Relaxed structures: Al7InP6As2

In Al7InP6As2, one Al atom in 14 (site 4 of 4) was replaced by Ge or Ru. All runs used one cell of 32 atoms, in which the atoms and the lattice relaxed.

Ge substituting for Al (site 4 of 4) in Al7InP6As2 (C2), 1 in 14, relaxed in PBE:
32
Lattice="5.645 5.6511 0.0035 -5.624 5.63 0.0038 -2.8228 -2.8182 11.1963" pbc="T T T"
In 1.423 2.856 0.008
Al -1.385 5.638 0.012
Al 4.226 5.616 0.012
In 1.414 8.488 0.014
P -0.074 1.341 1.431
P -2.725 4.297 1.469
P 2.902 4.303 1.501
P -0.06 6.99 1.47
Al -1.42 2.778 2.799
Al -4.195 5.671 2.78
Al 1.438 5.686 2.808
Al -1.413 8.419 2.829
P -2.829 1.424 4.199
As -5.599 4.21 4.197
As 0.028 4.21 4.203
P -2.83 7.051 4.193
Al -1.461 0 5.564
Al -4.147 2.825 5.626
Al 1.477 2.809 5.625
Al -1.468 5.632 5.563
As -0.018 1.395 6.995
P 2.874 4.218 6.974
P -2.795 4.253 6.998
As -0.036 7.07 6.975
Al -7.059 2.853 8.422
Al -1.425 2.867 8.382
Al -4.2 5.599 8.403
Ge 1.44 5.605 8.427
P -2.842 1.541 9.736
P -2.887 7.124 9.722
P 0.022 4.115 9.774
P -5.556 4.157 9.757

Ru substituting for Al (site 4 of 4) in Al7InP6As2 (C2), 1 in 14, spin-polarized, relaxed in PBE:
32
Lattice="5.618 5.6467 0.0063 -5.5997 5.6284 -0.0009 -2.8017 -2.818 11.1214" pbc="T T T"
P -0.066 1.331 1.438
P -0.043 6.97 1.419
P -2.719 4.295 1.471
P 2.876 4.312 1.458
Al -1.414 2.774 2.782
Al -4.175 5.667 2.797
Al 1.431 5.68 2.785
Al -1.406 8.413 2.764
P -2.824 1.425 4.17
As -5.604 4.189 4.188
As 0.035 4.204 4.175
P -2.789 7.065 4.182
Al -1.429 5.63 5.55
Al -1.492 0 5.555
Al -4.127 2.812 5.61
Al 1.472 2.821 5.615
As -0.016 1.383 6.948
P -2.777 4.254 6.951
P 2.768 4.291 7.022
As 0.045 7 7.022
Al -1.407 2.868 8.326
Al -4.178 5.593 8.345
Ru -4.157 -0.043 8.385
Al -7.035 2.863 8.364
P -2.912 1.478 9.581
P 0.139 4.18 9.609
P -5.536 4.162 9.688
P -2.859 7.105 9.651
In -1.427 0.042 11.101
Al -4.203 2.803 11.109
Al 1.423 2.807 11.109
In -1.354 5.657 11.096
